Relaxed structures: Co3NiSi4

In Co3NiSi4, every Ni atom was replaced by Pd or Pt. Each began in the structure of Co3NiSi4, and the atoms and the lattice relaxed within its symmetry.

Co3NiSi4 (R3), relaxed in PBE (VASP):
{"group": "R3", "cell": {"a": 6.277, "c": 7.727}, "sites": [["Co", "9b", 0.0942, 0.6942, 0.5496], ["Ni", "3a", 0, 0, 0.353], ["Si", "3a", 0, 0, 0.6587], ["Si", "9b", 0.0392, 0.2705, 0.1131]]}

Co3PdSi4 (R3), held on the lattice of Co3NiSi4, relaxed in PBE (VASP):
{"group": "R3", "cell": {"a": 6.277, "c": 7.727}, "sites": [["Co", "9b", 0.0973, 0.6983, 0.5516], ["Pd", "3a", 0, 0, 0.3544], ["Si", "3a", 0, 0, 0.6682], ["Si", "9b", 0.0286, 0.2638, 0.1075]]}
